Relaxed structures: Mg3AuZn2

In Mg3AuZn2, one Zn atom in 8 was replaced by Al or Cd. All runs used one cell of 24 atoms, in which the atoms and the lattice relaxed.

Mg3AuZn2 (P4/mmm), relaxed in r2SCAN (VASP):
{"group": "P4/mmm", "cell": {"a": 3.284, "c": 9.637}, "sites": [["Au", "1d", 0.5, 0.5, 0.5], ["Mg", "1a", 0, 0, 0], ["Mg", "2g", 0, 0, 0.3364], ["Zn", "2h", 0.5, 0.5, 0.1648]]}

Mg3AuZn2 (P4/mmm), relaxed in PBEsol (VASP):
{"group": "P4/mmm", "cell": {"a": 3.278, "c": 9.628}, "sites": [["Au", "1d", 0.5, 0.5, 0.5], ["Mg", "1a", 0, 0, 0], ["Mg", "2g", 0, 0, 0.3368], ["Zn", "2h", 0.5, 0.5, 0.1658]]}

Mg3AuZn2 (P4/mmm), relaxed in optPBE-vdW (VASP):
{"group": "P4/mmm", "cell": {"a": 3.332, "c": 9.779}, "sites": [["Au", "1d", 0.5, 0.5, 0.5], ["Mg", "1a", 0, 0, 0], ["Mg", "2g", 0, 0, 0.3373], ["Zn", "2h", 0.5, 0.5, 0.1653]]}

Al substituting for Zn in Mg3AuZn2 (P4/mmm), 1 in 8, relaxed in r2SCAN (VASP):
{"group": "I4mm", "cell": {"a": 6.587, "c": 19.371}, "sites": [["Al", "2a", 0, 0, 0.3417], ["Au", "2a", 0, 0, 0.0129], ["Au", "2a", 0, 0, 0.4846], ["Au", "4b", 0, 0.5, 0.0011], ["Mg", "8c", 0.2355, 0.2355, 0.9201], ["Mg", "8c", 0.2385, 0.2385, 0.5811], ["Mg", "8c", 0.2448, 0.2448, 0.2488], ["Zn", "2a", 0, 0, 0.1604], ["Zn", "2a", 0, 0, 0.6737], ["Zn", "2a", 0, 0, 0.825], ["Zn", "4b", 0, 0.5, 0.1656], ["Zn", "4b", 0, 0.5, 0.334]]}

Al substituting for Zn in Mg3AuZn2 (P4/mmm), 1 in 8, relaxed in PBEsol (VASP):
{"group": "I4mm", "cell": {"a": 6.579, "c": 19.339}, "sites": [["Al", "2a", 0, 0, 0.3422], ["Au", "2a", 0, 0, 0.0133], ["Au", "2a", 0, 0, 0.4848], ["Au", "4b", 0, 0.5, 0.0011], ["Mg", "8c", 0.2349, 0.2349, 0.9203], ["Mg", "8c", 0.2381, 0.2381, 0.581], ["Mg", "8c", 0.2444, 0.2444, 0.2487], ["Zn", "2a", 0, 0, 0.1597], ["Zn", "2a", 0, 0, 0.6739], ["Zn", "2a", 0, 0, 0.8245], ["Zn", "4b", 0, 0.5, 0.1655], ["Zn", "4b", 0, 0.5, 0.334]]}

Al substituting for Zn in Mg3AuZn2 (P4/mmm), 1 in 8, relaxed in optPBE-vdW (VASP):
{"group": "I4mm", "cell": {"a": 6.678, "c": 19.659}, "sites": [["Al", "2a", 0, 0, 0.3411], ["Au", "2a", 0, 0, 0.0121], ["Au", "2a", 0, 0, 0.485], ["Au", "4b", 0, 0.5, 0.0013], ["Mg", "8c", 0.2361, 0.2361, 0.9203], ["Mg", "8c", 0.2387, 0.2387, 0.5808], ["Mg", "8c", 0.2449, 0.2449, 0.249], ["Zn", "2a", 0, 0, 0.1609], ["Zn", "2a", 0, 0, 0.6727], ["Zn", "2a", 0, 0, 0.8259], ["Zn", "4b", 0, 0.5, 0.166], ["Zn", "4b", 0, 0.5, 0.3337]]}

Cd substituting for Zn in Mg3AuZn2 (P4/mmm), 1 in 8, relaxed in r2SCAN (VASP):
{"group": "I4mm", "cell": {"a": 6.608, "c": 19.361}, "sites": [["Au", "2a", 0, 0, 0.0005], ["Au", "2a", 0, 0, 0.5025], ["Au", "4b", 0, 0.5, 0.0013], ["Cd", "2a", 0, 0, 0.3312], ["Mg", "8c", 0.2424, 0.2424, 0.7478], ["Mg", "8c", 0.2474, 0.2474, 0.9205], ["Mg", "8c", 0.248, 0.248, 0.0819], ["Zn", "2a", 0, 0, 0.1687], ["Zn", "2a", 0, 0, 0.6621], ["Zn", "2a", 0, 0, 0.8349], ["Zn", "4b", 0, 0.5, 0.1663], ["Zn", "4b", 0, 0.5, 0.3322]]}

Cd substituting for Zn in Mg3AuZn2 (P4/mmm), 1 in 8, relaxed in PBEsol (VASP):
{"group": "I4mm", "cell": {"a": 6.596, "c": 19.322}, "sites": [["Au", "2a", 0, 0, 0.0006], ["Au", "2a", 0, 0, 0.5022], ["Au", "4b", 0, 0.5, 0.0012], ["Cd", "2a", 0, 0, 0.3314], ["Mg", "8c", 0.2427, 0.2427, 0.7479], ["Mg", "8c", 0.2475, 0.2475, 0.9205], ["Mg", "8c", 0.2482, 0.2482, 0.0817], ["Zn", "2a", 0, 0, 0.1685], ["Zn", "2a", 0, 0, 0.6622], ["Zn", "2a", 0, 0, 0.8349], ["Zn", "4b", 0, 0.5, 0.1661], ["Zn", "4b", 0, 0.5, 0.3326]]}

Cd substituting for Zn in Mg3AuZn2 (P4/mmm), 1 in 8, relaxed in optPBE-vdW (VASP):
{"group": "I4mm", "cell": {"a": 6.7, "c": 19.666}, "sites": [["Au", "2a", 0, 0, 0.0001], ["Au", "2a", 0, 0, 0.5026], ["Au", "4b", 0, 0.5, 0.0012], ["Cd", "2a", 0, 0, 0.331], ["Mg", "8c", 0.242, 0.242, 0.7478], ["Mg", "8c", 0.2476, 0.2476, 0.0814], ["Mg", "8c", 0.2479, 0.2479, 0.9209], ["Zn", "2a", 0, 0, 0.1691], ["Zn", "2a", 0, 0, 0.6621], ["Zn", "2a", 0, 0, 0.8351], ["Zn", "4b", 0, 0.5, 0.1663], ["Zn", "4b", 0, 0.5, 0.3324]]}
